Relaxed structures: Nb2Pd9Sb

In Nb2Pd9Sb, one Nb atom in 4 was replaced by Cr or Mn. All runs used one cell of 24 atoms, in which the atoms and the lattice relaxed.

Nb2Pd9Sb (P4/mmm), relaxed in r2SCAN:
{"group": "P4/mmm", "cell": {"a": 3.957, "c": 12.04}, "sites": [["Nb", "2g", 0, 0, 0.3312], ["Pd", "1c", 0.5, 0.5, 0], ["Pd", "2e", 0, 0.5, 0.5], ["Pd", "2h", 0.5, 0.5, 0.3408], ["Pd", "4i", 0, 0.5, 0.1803], ["Sb", "1a", 0, 0, 0]]}

Nb2Pd9Sb (P4/mmm), relaxed in PBEsol:
{"group": "P4/mmm", "cell": {"a": 3.929, "c": 11.937}, "sites": [["Nb", "2g", 0, 0, 0.3316], ["Pd", "1c", 0.5, 0.5, 0], ["Pd", "2e", 0, 0.5, 0.5], ["Pd", "2h", 0.5, 0.5, 0.3399], ["Pd", "4i", 0, 0.5, 0.1789], ["Sb", "1a", 0, 0, 0]]}

Cr substituting for Nb in Nb2Pd9Sb (P4/mmm), 1 in 4, spin-polarized, relaxed in r2SCAN:
{"group": "I4mm", "cell": {"a": 5.597, "c": 23.86}, "sites": [["Cr", "2a", 0, 0, 0.1685], ["Nb", "2a", 0, 0, 0.3334], ["Nb", "2a", 0, 0, 0.6644], ["Nb", "2a", 0, 0, 0.8304], ["Pd", "4b", 0, 0.5, 0.1692], ["Pd", "4b", 0, 0.5, 0.331], ["Pd", "4b", 0, 0.5, 0.4984], ["Pd", "8c", 0.248, 0.248, 0.7509], ["Pd", "8c", 0.2497, 0.2497, 0.588], ["Pd", "8c", 0.2498, 0.2498, 0.911], ["Sb", "2a", 0, 0, 0.0007], ["Sb", "2a", 0, 0, 0.5056]]}

Cr substituting for Nb in Nb2Pd9Sb (P4/mmm), 1 in 4, spin-polarized, relaxed in PBEsol:
{"group": "I4mm", "cell": {"a": 5.552, "c": 23.674}, "sites": [["Cr", "2a", 0, 0, 0.1677], ["Nb", "2a", 0, 0, 0.3333], ["Nb", "2a", 0, 0, 0.6652], ["Nb", "2a", 0, 0, 0.8305], ["Pd", "4b", 0, 0.5, 0.169], ["Pd", "4b", 0, 0.5, 0.3311], ["Pd", "4b", 0, 0.5, 0.4987], ["Pd", "8c", 0.2489, 0.2489, 0.7505], ["Pd", "8c", 0.2498, 0.2498, 0.9115], ["Pd", "8c", 0.2499, 0.2499, 0.0881], ["Sb", "2a", 0, 0, 0.0008], ["Sb", "2a", 0, 0, 0.5046]]}

Mn substituting for Nb in Nb2Pd9Sb (P4/mmm), 1 in 4, spin-polarized, relaxed in r2SCAN:
{"group": "I4mm", "cell": {"a": 5.601, "c": 23.832}, "sites": [["Mn", "2a", 0, 0, 0.1686], ["Nb", "2a", 0, 0, 0.3333], ["Nb", "2a", 0, 0, 0.6641], ["Nb", "2a", 0, 0, 0.8304], ["Pd", "4b", 0, 0.5, 0.1692], ["Pd", "4b", 0, 0.5, 0.331], ["Pd", "4b", 0, 0.5, 0.4989], ["Pd", "8c", 0.2481, 0.2481, 0.7508], ["Pd", "8c", 0.2494, 0.2494, 0.911], ["Pd", "8c", 0.2499, 0.2499, 0.0882], ["Sb", "2a", 0, 0, 0.0005], ["Sb", "2a", 0, 0, 0.5049]]}

Mn substituting for Nb in Nb2Pd9Sb (P4/mmm), 1 in 4, spin-polarized, relaxed in PBEsol:
{"group": "I4mm", "cell": {"a": 5.557, "c": 23.637}, "sites": [["Mn", "2a", 0, 0, 0.168], ["Nb", "2a", 0, 0, 0.3332], ["Nb", "2a", 0, 0, 0.6649], ["Nb", "2a", 0, 0, 0.8304], ["Pd", "4b", 0, 0.5, 0.1689], ["Pd", "4b", 0, 0.5, 0.3311], ["Pd", "4b", 0, 0.5, 0.499], ["Pd", "8c", 0.2488, 0.2488, 0.7505], ["Pd", "8c", 0.2495, 0.2495, 0.9115], ["Pd", "8c", 0.2497, 0.2497, 0.0881], ["Sb", "2a", 0, 0, 0.0008], ["Sb", "2a", 0, 0, 0.5043]]}
